Trigonal Ge6Si5C from first principles

The starting structure is that of Ge (P6_3/mmc), with 1/12 of the Ge replaced by C and 5/12 of the Ge replaced by Si in one ordered arrangement.

The geometry is from PBEsol (VASP, 520 eV cutoff) under symmetry constraints. Values from the machine-learned potential SevenNet-0 follow a separate relaxation.

Computing times, on virtual CPUs of a shared server
Method | k-points | One run
PBEsol (VASP) | 10×10×2 | 4 min on 2 CPUs
SevenNet-0 | n/a | under 1 s on 1 CPU
One run is the wall time to compute the 12-atom cell from scratch, at fixed geometry with those k-points, plus any analysis of its bands, orbitals and charges, which differs between methods.

The density of states is a broadened average over interpolated bands, and can be 20% or more from the value at the Fermi level itself. The formation energy's elemental references include diamond-cubic C.

The crystal is trigonal (P3m1). Its primitive cell in POSCAR format:
Ge6Si5C
1.0
0 -3.2928 1.9011
0 3.2928 1.9011
-18.9134 0 0
C Si Ge
1 5 6
Direct
0 0 0.4769
0 0 0.0211
0.6667 0.3333 0.3237
0 0 0.6818
0 0 0.8064
0.6667 0.3333 0.9789
0.6667 0.3333 0.1977
0 0 0.1479
0 0 0.3706
0.6667 0.3333 0.5064
0.6667 0.3333 0.6368
0.6667 0.3333 0.8518

Formation energy (eV/atom): PBEsol gives 0.235, SevenNet-0 gives 0.206
Volume per atom (Å³): PBEsol gives 19.73, SevenNet-0 gives 20.31
Bulk modulus (GPa): SevenNet-0 gives 71
Density of states within 0.4 eV of E_F (states/eV per atom): PBEsol gives 0.09

It has no band gap in PBEsol.

At 0 K, SevenNet-0 finds no imaginary vibration in a supercell of 48 atoms. In PBEsol it is unstable against its elements.